Relaxed structures: Mg5S4Te

In Mg5S4Te, every Mg atom was replaced by Cu or Hg. Each began in the structure of Mg5S4Te, and the atoms and the lattice relaxed within its symmetry.

Mg5S4Te (I-4), relaxed in r2SCAN (VASP):
{"group": "I-4", "cell": {"a": 9.167, "c": 5.818}, "sites": [["Mg", "2a", 0, 0, 0], ["Mg", "8g", 0.1104, 0.7159, 0.5279], ["S", "8g", 0.0984, 0.1934, 0.7492], ["Te", "2c", 0, 0.5, 0.25]]}

Cu5S4Te (I-4), relaxed in PBEsol (VASP):
{"group": "I-4", "cell": {"a": 8.321, "c": 5.233}, "sites": [["Cu", "2a", 0, 0, 0], ["Cu", "8g", 0.1112, 0.7221, 0.5253], ["S", "8g", 0.0972, 0.198, 0.7551], ["Te", "2c", 0, 0.5, 0.25]]}

Cu5S4Te (I-4), relaxed in LDA (SIESTA):
{"group": "I-4", "cell": {"a": 8.244, "c": 5.197}, "sites": [["Cu", "2a", 0, 0, 0], ["Cu", "8g", 0.1129, 0.7249, 0.5281], ["S", "8g", 0.0966, 0.1976, 0.7558], ["Te", "2c", 0, 0.5, 0.25]]}

Hg5S4Te (I-4), relaxed in PBEsol (VASP):
{"group": "I-4", "cell": {"a": 9.485, "c": 6.025}, "sites": [["Hg", "2a", 0, 0, 0], ["Hg", "8g", 0.1093, 0.7084, 0.527], ["S", "8g", 0.0992, 0.193, 0.7459], ["Te", "2c", 0, 0.5, 0.25]]}

Hg5S4Te (I-4), relaxed in LDA (SIESTA):
{"group": "I-4", "cell": {"a": 9.438, "c": 5.985}, "sites": [["Hg", "2a", 0, 0, 0], ["Hg", "8g", 0.1101, 0.7098, 0.5298], ["S", "8g", 0.0994, 0.1923, 0.7456], ["Te", "2c", 0, 0.5, 0.25]]}
